Monoclinic HfZr5C3O2 from first principles

This crystal was built from Zr6C3O2 (C2/m) by replacing 16.7% of the Zr by Hf in an ordered pattern.

r2SCAN: meta-GGA DFT, gave the structure
HSE06: hybrid DFT, relaxed for itself
PBEsol: plane-wave DFT, relaxed for itself
MACE-MPA-0: machine-learned potential, relaxed for itself

Computing times, on virtual CPUs of a shared Intel Xeon server
Method | k-points | One run
r2SCAN | 7×7×6 | 4.1 min on 2 CPUs
PBEsol | 7×7×6 | 3.2 min on 2 CPUs
HSE06 | 7×7×6 | 4.6 min on 8 CPUs
MACE-MPA-0 | n/a | 1.1 s on 1 CPU
One run is the wall time to compute the 11-atom cell from scratch, at fixed geometry with those k-points, plus any analysis of its bands, orbitals and charges, which differs between methods.

The formation energy's elemental references include diamond-cubic C. HSE06 tends to make a metal's bands too wide and its moments too large, so a GGA is often nearer to measurement. The density of states is a broadened average over interpolated bands, and can be 20% or more from the value at the Fermi level itself.

Property | Method and value
Formation energy (eV/atom) | r2SCAN gives −1.716, HSE06 gives −1.647, PBEsol gives −1.634, MACE-MPA-0 gives −1.539
Volume per atom (Å³) | r2SCAN gives 13.68, HSE06 gives 13.53, PBEsol gives 13.35, MACE-MPA-0 gives 13.80
Bulk modulus (GPa) | r2SCAN gives 194, PBEsol gives 200, MACE-MPA-0 gives 184
Density of states within 0.4 eV of E_F (states/eV per atom) | r2SCAN gives 0.28, HSE06 gives 0.23, PBEsol gives 0.29
Shear modulus (GPa) | r2SCAN gives 119, PBEsol gives 120, MACE-MPA-0 gives 100
Debye temperature from elasticity (K) | r2SCAN gives 540, PBEsol gives 541, MACE-MPA-0 gives 499

It has no band gap in r2SCAN, and the states at the Fermi level are mainly Zr d. It has none in HSE06 either.

At 0 K, MACE-MPA-0 finds no imaginary vibration at the zone centre.

Monoclinic, Cm (No. 8), with a = 5.709 Å, b = 9.857 Å, c = 5.682 Å, β = 109.7°
C 2a (0.002, 0, 0.998), 4b (0.497, 0.166, 0.997)
O 4b (0.003, 0.162, 0.503)
Hf 2a (0.248, 0, 0.770)
Zr 2a (0.752, 0, 0.232), 4b (0.243, 0.171, 0.240), 4b (0.256, 0.330, 0.760)